Relaxed structures from a DFT study of interstitial Ta in AlN (P63mc)

They can include metastable forms and reference structures, such as a clean host or a free molecule. Learned potentials proposed many of the starting structures, and made any amorphous part.

A periodic cell (Al32N32Ta, charge +1, net moment 2 μB), relaxed in HSE06:
65
Lattice="7.7677 2.6908 -4.9791 -1.5535 8.0724 -4.9791 7.7677 2.6908 4.9791" pbc="T T T"
Ta 6.504 10.597 -9.098
N 4.654 9.818 -8.06
Al 3.102 8.955 -7.441
N 7.711 9.9 -7.415
Al 6.148 8.85 -7.251
N 4.692 6.253 -5.558
N 7.75 6.429 -5.62
N 10.736 11.601 -5.62
N 9.361 8.947 -5.477
N 3.075 8.952 -5.547
N 6.115 8.95 -5.387
Al 7.749 9.877 -5.22
Al 7.781 4.718 -5.095
Al 12.232 12.429 -5.095
Al 4.68 4.474 -4.953
Al 3.123 7.147 -4.988
Al 9.351 7.17 -4.979
Al 10.895 9.844 -4.98
Al 6.181 7.166 -4.916
Al 4.583 9.892 -4.931
N 1.568 4.513 -3.088
N 4.672 4.479 -3.068
N 7.806 4.515 -3.081
N 10.865 4.494 -3.071
N 3.09 7.149 -3.089
N 6.207 7.132 -3.055
N 9.336 7.115 -3.108
N 12.435 7.172 -3.058
N 10.935 9.885 -3.109
N 13.969 9.871 -3.071
N 4.595 9.885 -3.05
N 7.785 9.857 -2.878
Al 9.441 8.901 -2.659
Al 6.134 8.935 -2.587
Al 0.001 3.649 -2.529
Al 3.119 3.607 -2.47
Al 6.204 3.594 -2.463
Al 4.65 6.259 -2.47
Al 7.777 6.291 -2.462
Al 10.895 6.275 -2.476
Al 3.055 8.938 -2.529
Al 12.442 8.955 -2.476
Al 1.548 6.282 -2.436
Al 9.392 3.706 -2.271
N 9.494 8.87 -0.763
Al 7.929 9.773 -0.83
N 1.522 1.012 -0.682
N 6.099 8.94 -0.682
N 3.122 3.587 -0.581
N 6.208 3.592 -0.578
N 4.669 6.267 -0.581
N 7.767 6.316 -0.568
N 10.912 6.265 -0.579
N 14.049 6.24 -0.525
N 9.288 3.683 -0.407
Al 3.077 1.791 0.008
Al 4.655 4.488 0.018
Al 7.707 4.539 0.048
Al 6.202 7.204 0.008
Al 9.354 7.177 -0.009
Al 10.867 4.519 0.064
N 7.719 4.532 1.929
N 10.909 4.514 1.925
Al 9.311 3.676 2.392
Al 6.209 3.591 2.521

A periodic cell (Al32N32Ta, charge +2, net moment 1 μB), relaxed in HSE06:
65
Lattice="7.7677 2.6908 -4.9791 -1.5535 8.0724 -4.9791 7.7677 2.6908 4.9791" pbc="T T T"
Ta 6.486 10.606 -9.093
N 4.671 9.831 -8.061
N 7.704 9.903 -7.648
Al 3.109 8.958 -7.444
Al 6.171 8.844 -7.247
N 4.684 6.262 -5.56
N 7.751 6.425 -5.619
N 3.089 8.957 -5.551
N 10.741 11.602 -5.619
N 9.322 8.969 -5.481
N 6.161 8.97 -5.391
Al 7.781 4.72 -5.108
Al 12.233 12.429 -5.108
Al 4.672 4.479 -4.955
Al 3.119 7.154 -4.981
Al 9.345 7.18 -4.982
Al 10.884 9.844 -4.982
Al 7.761 9.87 -4.956
Al 6.181 7.167 -4.921
Al 4.598 9.893 -4.934
N 1.562 4.52 -3.083
N 4.666 4.482 -3.071
N 7.804 4.493 -3.082
N 10.863 4.489 -3.076
N 6.206 7.127 -3.057
N 9.336 7.117 -3.106
N 3.082 7.151 -3.083
N 12.435 7.172 -3.055
N 10.933 9.884 -3.106
N 13.972 9.875 -3.076
N 4.602 9.88 -3.044
N 7.785 9.857 -2.909
Al 6.115 8.913 -2.584
Al 9.471 8.884 -2.627
Al 3.115 3.616 -2.472
Al 0.002 3.65 -2.531
Al 4.641 6.258 -2.473
Al 7.779 6.284 -2.465
Al 10.897 6.269 -2.478
Al 3.054 8.937 -2.531
Al 12.448 8.956 -2.478
Al 6.182 3.607 -2.446
Al 1.54 6.287 -2.424
Al 9.409 3.688 -2.268
Al 7.902 9.79 -0.903
N 1.528 0.966 -0.669
N 9.45 8.895 -0.73
N 6.143 8.957 -0.669
N 3.112 3.59 -0.583
N 6.204 3.594 -0.57
N 4.662 6.273 -0.583
N 7.769 6.301 -0.572
N 10.902 6.267 -0.581
N 14.049 6.24 -0.521
N 9.294 3.634 -0.412
Al 3.092 1.799 0.004
Al 4.65 4.491 0.022
Al 7.713 4.526 0.045
Al 6.203 7.186 0.004
Al 9.347 7.176 -0.003
Al 10.866 4.518 0.058
N 7.727 4.529 1.934
N 10.913 4.517 1.923
Al 9.32 3.703 2.395
Al 6.207 3.592 2.518

A periodic cell (Al32N32Ta, charge +5), relaxed in DD-RSH-CAM:
65
Lattice="7.7677 2.6908 -4.9791 -1.5535 8.0724 -4.9791 7.7677 2.6908 4.9791" pbc="T T T"
N 4.594 9.856 -8.038
N 7.71 9.826 -7.86
Al 6.052 8.856 -7.559
Al 3.213 9.044 -7.154
Al 7.633 9.781 -5.842
N 6.102 8.905 -5.659
N 9.323 9.048 -5.575
N 10.802 11.606 -5.577
N 4.647 6.277 -5.52
N 7.766 6.296 -5.549
N 3.099 8.978 -5.309
Al 6.22 7.176 -4.974
Al 12.384 12.552 -4.95
Al 7.673 4.53 -4.911
Al 3.144 7.145 -4.868
Al -0.063 7.151 -4.863
Al 9.295 7.202 -4.95
Al 4.722 9.894 -4.898
Ta 9.31 10.756 -3.955
N 4.647 4.402 -3.089
N 6.271 7.213 -3.089
N 9.289 7.223 -3.059
N 12.451 7.22 -3.104
N 13.945 9.809 -3.104
N 1.559 4.394 -3.029
N 7.704 4.512 -3.041
N 4.734 9.892 -3.03
N 10.873 4.54 -2.881
N 3.164 7.133 -2.89
N 7.875 9.932 -2.923
N 10.753 9.925 -2.923
Al 9.232 3.631 -2.633
Al 1.561 6.17 -2.638
Al 4.842 6.164 -2.585
Al 10.884 6.459 -2.579
Al 3.195 9.003 -2.638
Al -0.037 3.571 -2.452
Al 12.424 8.961 -2.458
Al 3.115 3.556 -2.436
Al 6.205 3.566 -2.448
Al 7.774 6.283 -2.448
Al 6.237 8.963 -2.435
Al 9.303 8.823 -2.171
Al 10.873 4.629 -0.855
Al 3.253 7.083 -0.853
N 4.78 6.199 -0.698
N 10.865 6.393 -0.678
N 9.395 3.535 -0.58
N 6.257 3.559 -0.56
N 7.806 6.241 -0.56
N 13.957 6.257 -0.569
N 3.101 3.593 -0.527
N 6.199 8.957 -0.526
N 1.524 0.904 -0.337
N 9.302 8.957 -0.328
Al 4.706 4.471 -0.005
Al 6.24 7.127 -0.005
Al 12.422 7.156 0.004
Al 3.088 1.846 0.116
Al 7.783 4.466 0.063
Al 9.318 7.093 0.082
N 7.767 4.475 1.963
N 10.861 4.344 2.054
Al 6.202 3.613 2.526
Al 9.17 3.667 2.798

A periodic cell (Al32N32Ta, charge +4, net moment 1 μB), relaxed in DD-RSH-CAM:
65
Lattice="7.7677 2.6908 -4.9791 -1.5535 8.0724 -4.9791 7.7677 2.6908 4.9791" pbc="T T T"
N 4.806 9.907 -8.146
N 7.778 9.855 -8.093
Al 6.299 8.913 -7.47
N 7.794 6.246 -5.632
N 6.253 8.909 -5.579
N 9.329 8.906 -5.628
N 3.114 9.028 -5.61
N 4.665 6.256 -5.544
N 10.87 11.634 -5.344
Al 10.872 9.722 -5.069
Al 12.555 12.571 -5.118
Al 7.791 4.488 -5.046
Al 3.112 7.148 -4.999
Al 6.25 7.116 -4.994
Al 9.303 7.138 -5.015
Al 7.795 9.812 -4.999
Al 4.805 9.735 -4.842
N 1.451 4.519 -3.158
N 7.863 4.514 -3.156
N 4.654 4.368 -3.057
N 6.231 7.117 -3.109
N 9.341 7.129 -3.13
N 3.122 7.154 -3.079
N 10.888 9.672 -3.135
N 7.787 9.827 -3.112
N 13.948 9.84 -3.1
Ta 10.872 11.632 -3.052
N 10.892 4.439 -2.997
N 12.436 7.137 -3.039
N 4.683 9.811 -2.996
Al 2.937 3.661 -2.691
Al 6.371 3.663 -2.7
Al 9.313 3.534 -2.495
Al 4.685 6.242 -2.524
Al 1.537 6.278 -2.537
Al 7.793 6.266 -2.52
Al 10.866 6.267 -2.486
Al 3.125 8.918 -2.455
Al 6.271 8.89 -2.498
Al 9.299 8.893 -2.503
Al 12.465 8.914 -2.438
Al 4.662 2.68 -1.303
N 1.536 0.849 -0.623
N 3.18 3.501 -0.638
N 6.144 3.496 -0.643
N 9.263 3.525 -0.626
N 7.752 6.228 -0.628
N 4.684 6.26 -0.634
N 10.849 6.282 -0.596
N 13.989 6.278 -0.59
N 6.263 8.916 -0.628
N 9.337 8.968 -0.623
Al 10.742 4.505 -0.141
Al 9.271 7.181 -0.066
Al 7.755 4.457 -0.027
Al 12.416 7.143 -0.034
Al 6.228 7.153 -0.018
Al 7.78 9.824 -0.024
Al 2.978 1.67 0.136
Al 4.675 4.611 0.128
N 10.718 4.525 1.804
N 7.723 4.445 1.855
Al 7.727 6.247 2.441
Al 9.236 3.523 2.468
Al 6.216 3.561 2.499

A periodic cell (Al32N32Ta, charge +3, net moment 2 μB), relaxed in DD-RSH-CAM:
65
Lattice="7.7677 2.6908 -4.9791 -1.5535 8.0724 -4.9791 7.7677 2.6908 4.9791" pbc="T T T"
N 7.758 9.842 -7.952
N 4.618 9.885 -8.015
Al 3.08 8.969 -7.404
Al 6.161 8.965 -7.446
N 6.172 8.911 -5.564
N 4.667 6.302 -5.547
N 9.351 8.915 -5.55
N 3.095 8.971 -5.509
N 10.908 11.648 -5.513
N 7.816 6.215 -5.25
Al 7.758 9.678 -5.069
Al 4.709 4.536 -4.983
Al 6.214 7.147 -4.907
Al -0.016 7.217 -4.893
Al 3.118 7.19 -4.933
Al 4.651 9.835 -4.923
Al 10.852 9.865 -4.927
Al 12.425 12.582 -4.93
Al 9.329 7.246 -4.757
Al 7.649 4.42 -4.626
N 7.771 9.747 -3.162
N 13.853 9.933 -3.173
N 1.563 4.426 -3.074
N 4.758 4.547 -3.09
N 3.096 7.167 -3.042
N 6.21 7.196 -2.981
N 12.436 7.193 -3.036
N 4.667 9.884 -3.036
N 10.835 9.887 -3.035
N 10.91 4.488 -2.901
N 9.349 7.19 -2.896
N 7.767 4.475 -2.751
Al 3.276 3.695 -2.602
Al 1.562 6.249 -2.452
Al 4.654 6.308 -2.462
Al 6.211 9.002 -2.463
Al 12.397 8.994 -2.461
Al 6.174 3.55 -2.388
Al 9.369 3.55 -2.393
Al 7.758 6.331 -2.397
Al 10.921 6.297 -2.405
Al 3.158 8.947 -2.417
Al 9.318 9.01 -2.408
Ta 1.352 2.579 -1.585
N 3.048 3.546 -0.564
N 4.599 6.253 -0.583
N 6.215 9.052 -0.579
N 6.132 3.548 -0.534
N 10.92 6.315 -0.526
N 13.999 6.296 -0.531
N 9.304 9.029 -0.525
N 9.351 3.537 -0.388
N 7.731 6.338 -0.392
N 1.522 0.986 -0.27
Al 7.684 4.447 -0.184
Al 6.043 7.287 -0.093
Al 10.976 4.539 -0.036
Al 9.4 7.248 -0.045
Al 4.625 4.486 0.057
Al 3.188 1.743 0.214
Al 9.323 3.441 1.623
Al 7.623 6.365 1.628
N 7.762 4.489 1.795
N 10.827 4.534 1.918
Al 6.224 3.597 2.538

A periodic cell (Al32N32Ta, charge +2, net moment 3 μB), relaxed in DD-RSH-CAM:
65
Lattice="7.7677 2.6908 -4.9791 -1.5535 8.0724 -4.9791 7.7677 2.6908 4.9791" pbc="T T T"
N 4.699 9.899 -8.064
N 7.736 9.922 -7.675
Al 3.139 8.973 -7.451
Al 6.205 8.93 -7.296
N 7.756 6.391 -5.699
N 4.685 6.255 -5.567
N 3.089 8.947 -5.562
N 10.771 11.594 -5.623
N 9.335 8.934 -5.493
N 6.166 8.944 -5.423
Al 12.252 12.451 -5.121
Al 4.685 4.479 -4.96
Al 3.123 7.15 -4.991
Al 9.316 7.132 -4.99
Al 7.768 9.81 -4.97
Al 10.879 9.835 -4.987
Al 6.209 7.13 -4.946
Al 4.601 9.842 -4.939
Ta 7.976 2.806 -4.17
N 1.594 4.537 -3.112
N 4.675 4.478 -3.062
N 10.843 4.464 -3.055
N 3.097 7.145 -3.096
N 6.221 7.113 -3.065
N 9.309 7.095 -3.108
N 12.377 7.193 -3.069
N 4.598 9.828 -3.068
N 10.925 9.892 -3.11
N 13.941 9.93 -3.098
N 7.789 9.803 -2.94
N 7.797 4.417 -2.702
Al 6.122 8.896 -2.589
Al 9.47 8.863 -2.632
Al 3.119 3.614 -2.474
Al 4.649 6.258 -2.486
Al 10.863 6.25 -2.484
Al 3.046 8.916 -2.536
Al 12.443 8.975 -2.479
Al 7.772 6.236 -2.438
Al 1.546 6.303 -2.447
Al 6.157 3.626 -2.326
Al 9.401 3.636 -2.17
Al 0 1.922 -0.914
Al 7.894 9.8 -0.91
N 1.598 0.922 -0.801
N 9.434 8.907 -0.731
N 6.18 9.013 -0.657
N 3.095 3.569 -0.587
N 13.996 6.228 -0.641
N 4.667 6.284 -0.594
N 10.902 6.267 -0.59
N 7.765 6.322 -0.509
N 6.159 3.575 -0.449
N 9.324 3.603 -0.268
Al 3.083 1.778 0.004
Al 4.602 4.503 0.029
Al 7.708 4.523 0.016
Al 6.196 7.22 -0.003
Al 9.361 7.188 -0.015
Al 10.913 4.527 0.054
N 10.963 4.532 1.901
N 7.719 4.536 2.044
Al 9.4 3.629 2.221
Al 6.1 3.533 2.402
Al 7.766 6.461 2.351

A periodic cell (Al32N32Ta, charge +1), relaxed in DD-RSH-CAM:
65
Lattice="7.7677 2.6908 -4.9791 -1.5535 8.0724 -4.9791 7.7677 2.6908 4.9791" pbc="T T T"
N 4.653 9.874 -8.029
N 7.752 9.904 -7.67
Al 3.123 8.968 -7.448
Al 6.206 8.927 -7.328
Al 7.783 4.608 -5.778
N 7.759 6.4 -5.696
N 4.684 6.258 -5.567
N 3.086 8.943 -5.557
N 10.785 11.596 -5.621
N 9.343 8.936 -5.495
N 6.168 8.944 -5.447
Al 12.268 12.462 -5.102
Al 4.681 4.474 -4.971
Al 6.21 7.141 -4.952
Al 9.319 7.141 -4.988
Al 3.127 7.151 -4.988
Al 4.609 9.842 -4.953
Al 7.768 9.822 -4.991
Al 10.881 9.839 -4.983
Ta 7.929 2.79 -4.128
N 1.59 4.531 -3.107
N 4.665 4.482 -3.071
N 10.87 4.48 -3.069
N 3.103 7.148 -3.095
N 6.223 7.119 -3.07
N 9.309 7.105 -3.105
N 12.38 7.193 -3.074
N 4.614 9.833 -3.081
N 10.911 9.881 -3.104
N 13.941 9.912 -3.101
N 7.785 9.81 -2.97
N 7.789 4.436 -2.674
Al 6.145 8.908 -2.575
Al 9.433 8.882 -2.618
Al 3.115 3.605 -2.48
Al 4.654 6.26 -2.489
Al 10.865 6.259 -2.485
Al 3.066 8.925 -2.533
Al 12.437 8.974 -2.481
Al 6.154 3.621 -2.351
Al 7.773 6.243 -2.428
Al 1.55 6.3 -2.438
Al 9.413 3.639 -2.243
N 1.624 0.937 -0.828
Al 7.896 9.819 -0.77
N 13.964 6.231 -0.661
N 9.438 8.904 -0.72
N 6.171 8.986 -0.666
N 3.098 3.573 -0.59
N 4.664 6.277 -0.596
N 10.893 6.268 -0.593
N 6.155 3.573 -0.466
N 7.764 6.326 -0.507
N 9.333 3.604 -0.33
Al 3.083 1.778 -0.002
Al 4.609 4.499 0.025
Al 7.72 4.513 -0.013
Al 10.907 4.517 0.038
Al 6.192 7.216 -0.005
Al 9.357 7.183 -0.009
N 10.949 4.527 1.886
N 7.725 4.528 2.018
Al 9.391 3.624 2.257
Al 6.119 3.544 2.407
Al 7.764 6.428 2.359

A periodic cell (Al32N32Ta, net moment 1 μB), relaxed in DD-RSH-CAM:
65
Lattice="7.7677 2.6908 -4.9791 -1.5535 8.0724 -4.9791 7.7677 2.6908 4.9791" pbc="T T T"
N 4.687 9.903 -8.051
N 7.711 9.904 -8.009
Al 6.187 8.977 -7.424
Al 3.084 7.341 -5.74
N 3.084 9.16 -5.665
N 4.772 6.222 -5.634
N 7.758 6.271 -5.518
N 6.179 8.973 -5.533
N 9.212 8.957 -5.423
Al 10.84 9.895 -5.414
N 10.848 11.778 -5.442
Al 7.806 4.486 -4.952
Al 4.637 9.871 -4.955
Al -0.012 7.182 -4.932
Al 6.195 7.179 -4.939
Al 9.291 7.17 -4.932
Al 7.698 9.901 -4.918
Al 12.457 12.556 -4.939
Ta 3.096 5.669 -4.057
N 4.751 4.476 -3.051
N 7.782 4.488 -3.066
N 12.427 7.144 -3.053
N 4.639 9.858 -3.063
N 1.435 4.493 -3.049
N 10.867 4.519 -3.042
N 6.233 7.21 -3.043
N 9.304 7.158 -3.049
N 7.706 9.911 -3.046
N 13.979 9.887 -3.049
N 10.847 9.911 -2.741
Al 10.852 11.799 -2.592
Al 9.32 3.611 -2.456
Al 7.746 6.264 -2.5
Al 12.461 8.943 -2.539
Al 9.231 8.955 -2.538
Al -0.039 3.589 -2.432
Al 3.083 3.628 -2.442
Al 6.248 3.596 -2.443
Al 10.862 6.31 -2.449
N 3.08 7.229 -2.378
Al 3.087 9.042 -2.406
Al 6.191 8.983 -2.447
Al 1.415 6.321 -2.338
Al 4.753 6.324 -2.341
N 9.175 8.916 -0.65
N 1.577 0.904 -0.555
N 3.081 3.632 -0.561
N 9.308 3.614 -0.561
N 7.658 6.211 -0.615
N 14.095 6.223 -0.623
N 6.199 8.957 -0.555
N 6.217 3.581 -0.549
N 10.859 6.37 -0.528
N 4.693 6.252 -0.448
Al 9.107 7.11 -0.067
Al 12.625 7.102 -0.068
Al 3.101 1.835 0.03
Al 4.659 4.462 0.038
Al 7.741 4.467 0.036
Al 10.828 4.555 0.048
Al 6.199 7.187 0.062
N 7.753 4.499 1.924
N 10.811 4.553 1.914
Al 6.232 3.57 2.475
Al 9.306 3.616 2.53

A periodic cell (Al32N32Ta, charge -1), relaxed in DD-RSH-CAM:
65
Lattice="7.7677 2.6908 -4.9791 -1.5535 8.0724 -4.9791 7.7677 2.6908 4.9791" pbc="T T T"
N 4.627 9.88 -8.076
N 7.705 9.923 -8.039
Al 6.193 8.992 -7.464
Al 3.17 8.917 -7.388
N 7.685 6.27 -5.655
N 9.293 9.084 -5.663
N 6.212 8.978 -5.571
N 10.721 11.81 -5.588
N 4.656 6.29 -5.531
N 3.179 8.941 -5.548
Al 9.201 7.266 -5.268
Al 7.75 4.533 -4.962
Al 3.091 7.163 -4.981
Al 6.209 7.195 -4.975
Al 4.685 9.889 -4.974
Al 7.737 9.857 -4.964
Al 10.837 9.905 -5.031
Al 12.397 12.604 -4.98
Al 4.682 4.545 -4.851
Al -0.051 7.188 -4.936
N 9.028 7.371 -3.409
Ta 10.849 6.559 -3.205
N 7.791 4.536 -3.081
N 3.095 7.175 -3.111
N 6.213 7.21 -3.09
N 4.677 9.876 -3.087
N 7.751 9.888 -3.064
N 10.851 9.892 -3.138
N 13.91 9.923 -3.072
N 1.45 4.547 -3.011
N 4.742 4.571 -2.93
Al 3.086 3.598 -2.668
Al 1.503 6.343 -2.55
Al 3.113 8.968 -2.625
Al 6.276 3.602 -2.521
Al 9.343 3.666 -2.487
Al 7.805 6.32 -2.479
Al 4.671 6.371 -2.524
Al 12.368 8.922 -2.481
Al 6.217 8.979 -2.488
Al 9.33 8.953 -2.468
Al 11.295 5.499 -1.291
N 6.281 3.561 -0.673
N 4.624 6.435 -0.684
N 3.093 3.631 -0.631
N 7.725 6.302 -0.561
N 6.168 9.002 -0.587
N 9.277 8.986 -0.554
N 1.465 0.881 -0.54
N 9.323 3.604 -0.523
N 13.966 6.325 -0.531
Al 4.748 4.594 -0.321
Al 3.095 1.747 -0.191
Al 7.738 4.501 0.032
Al 9.36 7.131 -0.041
Al 6.173 7.215 0.023
N 10.916 6.084 0.365
Al 10.746 4.202 0.508
N 4.939 4.707 1.495
N 3.119 1.631 1.686
N 7.739 4.47 1.915
N 10.838 4.328 2.289
Al 7.678 6.281 2.434
Al 6.049 3.613 2.502
Al 9.183 3.531 2.612

A periodic cell (Al32N32Ta, charge +3), relaxed in DD-RSH-CAM:
65
Lattice="7.7677 2.6908 -4.9791 -1.5535 8.0724 -4.9791 7.7677 2.6908 4.9791" pbc="T T T"
Ta 6.613 10.55 -9.047
N 4.723 9.857 -8.107
N 7.722 9.91 -7.681
Al 3.121 8.968 -7.461
Al 6.128 8.82 -7.21
N 4.697 6.277 -5.565
N 7.757 6.43 -5.618
N 3.104 8.975 -5.567
N 10.753 11.619 -5.618
N 9.329 8.982 -5.488
N 6.177 8.985 -5.385
Al 7.76 4.721 -5.132
Al 12.235 12.47 -5.132
Al 4.672 4.495 -4.958
Al 3.13 7.167 -4.992
Al 9.352 7.185 -4.986
Al 10.896 9.859 -4.986
Al 6.191 7.174 -4.915
Al 4.606 9.909 -4.925
Al 7.778 9.877 -4.929
N 1.569 4.528 -3.09
N 4.679 4.491 -3.075
N 7.821 4.46 -3.128
N 10.872 4.497 -3.077
N 6.218 7.142 -3.052
N 9.348 7.12 -3.113
N 3.092 7.166 -3.09
N 12.446 7.182 -3.067
N 10.951 9.896 -3.113
N 13.984 9.888 -3.077
N 4.613 9.887 -3.038
N 7.8 9.865 -2.908
Al 6.122 8.926 -2.583
Al 9.501 8.882 -2.633
Al 3.127 3.626 -2.476
Al 6.194 3.616 -2.452
Al 0.012 3.661 -2.529
Al 4.652 6.268 -2.476
Al 7.79 6.293 -2.482
Al 10.915 6.283 -2.484
Al 3.064 8.947 -2.529
Al 12.459 8.957 -2.484
Al 1.59 6.274 -2.419
Al 9.423 3.762 -2.231
Al 7.924 9.793 -0.955
N 9.462 8.905 -0.741
N 1.507 0.946 -0.638
N 3.117 3.598 -0.59
N 6.218 3.602 -0.577
N 4.671 6.29 -0.59
N 7.775 6.304 -0.588
N 10.909 6.273 -0.585
N 6.164 9.01 -0.638
N 14.052 6.255 -0.533
N 9.304 3.638 -0.406
Al 3.104 1.814 0.001
Al 4.658 4.503 0.009
Al 6.209 7.193 0.001
Al 9.355 7.185 -0.013
Al 7.718 4.536 0.054
Al 10.879 4.53 0.065
N 7.74 4.54 1.941
N 10.921 4.524 1.928
Al 9.327 3.715 2.396
Al 6.212 3.606 2.508

A periodic cell (Al32N32Ta, charge +1, net moment 2 μB), relaxed in DD-RSH-CAM:
65
Lattice="7.7677 2.6908 -4.9791 -1.5535 8.0724 -4.9791 7.7677 2.6908 4.9791" pbc="T T T"
Ta 6.485 10.608 -9.102
N 4.637 9.816 -8.063
Al 3.09 8.95 -7.441
N 7.723 9.893 -7.428
Al 6.123 8.835 -7.289
N 4.698 6.255 -5.556
N 7.751 6.435 -5.618
N 10.73 11.597 -5.618
N 9.362 8.946 -5.505
N 3.079 8.954 -5.547
N 6.117 8.951 -5.427
Al 7.746 9.879 -5.447
Al 7.781 4.73 -5.09
Al 12.222 12.424 -5.09
Al 4.68 4.474 -4.952
Al 3.132 7.148 -4.983
Al 9.349 7.18 -4.975
Al 10.885 9.84 -4.976
Al 6.187 7.179 -4.918
Al 4.596 9.889 -4.933
N 1.57 4.5 -3.089
N 4.671 4.479 -3.068
N 7.8 4.531 -3.084
N 10.879 4.505 -3.073
N 6.208 7.148 -3.056
N 9.339 7.129 -3.101
N 3.103 7.155 -3.089
N 12.441 7.169 -3.056
N 4.608 9.879 -3.05
N 10.924 9.875 -3.101
N 13.967 9.853 -3.073
N 7.787 9.856 -2.741
Al 9.425 8.91 -2.617
Al 0.003 3.641 -2.526
Al 3.12 3.6 -2.469
Al 6.199 3.596 -2.46
Al 1.573 6.268 -2.462
Al 4.657 6.262 -2.47
Al 7.776 6.303 -2.462
Al 10.899 6.282 -2.473
Al 3.062 8.941 -2.526
Al 6.146 8.943 -2.548
Al 12.438 8.947 -2.473
Al 9.392 3.735 -2.31
Al 7.924 9.776 -0.799
N 9.493 8.871 -0.717
N 1.526 1.044 -0.646
N 3.123 3.597 -0.582
N 6.21 3.59 -0.577
N 4.66 6.261 -0.582
N 7.767 6.311 -0.568
N 10.913 6.259 -0.577
N 6.073 8.921 -0.646
N 14.05 6.24 -0.526
N 9.288 3.681 -0.448
Al 3.088 1.808 0.011
Al 4.658 4.487 0.019
Al 7.716 4.53 0.046
Al 6.193 7.186 0.011
Al 9.358 7.168 -0.004
Al 10.858 4.508 0.062
N 7.73 4.524 1.929
N 10.896 4.505 1.924
Al 9.31 3.661 2.431
Al 6.216 3.587 2.519

A periodic cell (Al32N32Ta, charge +2, net moment 1 μB), relaxed in DD-RSH-CAM:
65
Lattice="7.7677 2.6908 -4.9791 -1.5535 8.0724 -4.9791 7.7677 2.6908 4.9791" pbc="T T T"
Ta 6.488 10.605 -9.096
N 4.673 9.834 -8.059
N 7.703 9.904 -7.642
Al 3.109 8.958 -7.445
Al 6.173 8.846 -7.246
N 4.683 6.262 -5.559
N 7.752 6.42 -5.617
N 3.089 8.958 -5.552
N 10.746 11.604 -5.616
N 9.323 8.969 -5.481
N 6.161 8.967 -5.392
Al 7.782 4.716 -5.109
Al 12.236 12.43 -5.109
Al 4.671 4.479 -4.954
Al 3.118 7.154 -4.982
Al 9.344 7.18 -4.981
Al 10.883 9.844 -4.981
Al 7.761 9.871 -4.961
Al 6.181 7.166 -4.922
Al 4.6 9.891 -4.934
N 1.56 4.519 -3.083
N 4.665 4.483 -3.07
N 7.802 4.49 -3.08
N 10.862 4.488 -3.073
N 6.205 7.128 -3.058
N 9.337 7.119 -3.106
N 3.081 7.153 -3.083
N 12.434 7.172 -3.055
N 10.932 9.882 -3.106
N 13.972 9.876 -3.073
N 4.602 9.879 -3.046
N 7.785 9.857 -2.907
Al 6.114 8.912 -2.584
Al 9.471 8.884 -2.624
Al 0.001 3.649 -2.529
Al 3.114 3.616 -2.472
Al 4.64 6.259 -2.472
Al 7.779 6.283 -2.467
Al 10.896 6.269 -2.478
Al 3.054 8.938 -2.529
Al 12.448 8.956 -2.478
Al 6.18 3.608 -2.443
Al 1.539 6.288 -2.424
Al 9.408 3.685 -2.267
Al 7.9 9.791 -0.911
N 1.53 0.965 -0.672
N 9.445 8.898 -0.73
N 6.145 8.956 -0.673
N 3.111 3.59 -0.582
N 6.204 3.594 -0.567
N 4.661 6.274 -0.582
N 7.769 6.3 -0.574
N 10.901 6.268 -0.58
N 14.05 6.24 -0.524
N 9.297 3.636 -0.413
Al 3.093 1.799 0.005
Al 4.649 4.491 0.022
Al 7.716 4.525 0.045
Al 6.203 7.186 0.005
Al 9.345 7.178 -0.003
Al 10.867 4.518 0.057
N 7.728 4.529 1.932
N 10.912 4.517 1.921
Al 9.321 3.704 2.395
Al 6.207 3.592 2.514

A periodic cell (Al32N32Ta, charge +1, net moment 2 μB), relaxed in HSE06:
65
Lattice="7.7677 2.6908 -4.9791 -1.5535 8.0724 -4.9791 7.7677 2.6908 4.9791" pbc="T T T"
Ta 6.483 10.606 -9.084
N 4.632 9.814 -8.064
Al 3.088 8.949 -7.438
N 7.723 9.893 -7.417
Al 6.119 8.836 -7.287
N 4.699 6.252 -5.557
N 7.751 6.442 -5.621
N 10.725 11.594 -5.621
N 9.36 8.948 -5.503
N 3.077 8.954 -5.546
N 6.116 8.955 -5.423
Al 7.745 9.88 -5.423
Al 7.78 4.736 -5.089
Al 12.218 12.421 -5.089
Al 4.685 4.471 -4.953
Al 3.136 7.149 -4.985
Al 9.352 7.18 -4.976
Al 10.886 9.838 -4.976
Al 6.185 7.18 -4.918
Al 4.592 9.891 -4.933
N 1.571 4.501 -3.091
N 4.672 4.478 -3.068
N 7.799 4.536 -3.085
N 10.879 4.503 -3.075
N 6.207 7.146 -3.055
N 9.34 7.125 -3.102
N 3.102 7.153 -3.091
N 12.44 7.169 -3.058
N 10.928 9.876 -3.102
N 13.968 9.854 -3.075
N 4.607 9.882 -3.049
N 7.788 9.855 -2.748
Al 6.144 8.942 -2.556
Al 9.429 8.908 -2.625
Al 0.005 3.642 -2.528
Al 3.12 3.601 -2.47
Al 6.202 3.595 -2.461
Al 1.574 6.267 -2.461
Al 4.656 6.261 -2.47
Al 7.776 6.306 -2.46
Al 10.9 6.28 -2.473
Al 3.063 8.939 -2.528
Al 12.44 8.948 -2.474
Al 9.39 3.737 -2.308
Al 7.934 9.771 -0.798
N 1.519 1.039 -0.651
N 6.075 8.928 -0.651
N 9.504 8.864 -0.723
N 3.122 3.593 -0.582
N 6.208 3.592 -0.578
N 4.664 6.263 -0.582
N 7.766 6.313 -0.567
N 10.917 6.259 -0.577
N 14.056 6.236 -0.525
N 9.284 3.681 -0.443
Al 3.083 1.803 0.01
Al 4.655 4.488 0.017
Al 7.712 4.533 0.046
Al 6.195 7.192 0.01
Al 9.359 7.164 -0.006
Al 10.857 4.508 0.061
N 7.727 4.524 1.93
N 10.898 4.506 1.924
Al 9.31 3.662 2.424
Al 6.213 3.589 2.521
